Trigonal W3Nb4 from first principles

This crystal was modelled from W3Mo4 (R3m; itself made from Mo by substitution) by replacing Mo by Nb.

The geometry is from PBEsol (VASP, 450 eV cutoff) under symmetry constraints. Values from the machine-learned potential PET-OMat-S follow a separate relaxation.

Computing times, on virtual CPUs of a shared server
Method | k-points | One run
PBEsol (VASP) | 15×15×15 | 3.6 min on 8 CPUs
PET-OMat-S | n/a | under 1 s on 1 CPU
One run is the wall time to compute the 7-atom cell from scratch, at fixed geometry with those k-points, plus any analysis of its bands, orbitals and charges, which differs between methods.

A machine-learned potential finds that this structure, once disturbed, distorts and gains at least 361 meV per atom. The density of states is a broadened average over interpolated bands, and can be 20% or more from the value at the Fermi level itself.

Property | Method and value
Formation energy (eV/atom) | PBEsol gives 0.355, PET-OMat-S gives 0.339
Volume per atom (Å³) | PBEsol gives 17.13, PET-OMat-S gives 17.85
Density of states at E_F (states/eV per atom) | PBEsol gives 0.96

It has no band gap in PBEsol, and the states at the Fermi level are mainly Nb d and W d.

At 0 K, PET-OMat-S finds it unstable against strain. In PBEsol it is unstable against its elements.

data_W3Nb4
_symmetry_space_group_name_H-M 'R3m'
_symmetry_Int_Tables_number 160
_cell_length_a 3.037
_cell_length_b 3.037
_cell_length_c 45.03
_cell_angle_alpha 90
_cell_angle_beta 90
_cell_angle_gamma 120
loop_
_atom_site_label
_atom_site_fract_x
_atom_site_fract_y
_atom_site_fract_z
Nb1 0 0 0.998
Nb2 0 0 0.7145
Nb3 0 0 0.4307
Nb4 0 0 0.8573
W1 0 0 0.1436
W2 0 0 0.5721
W3 0 0 0.2837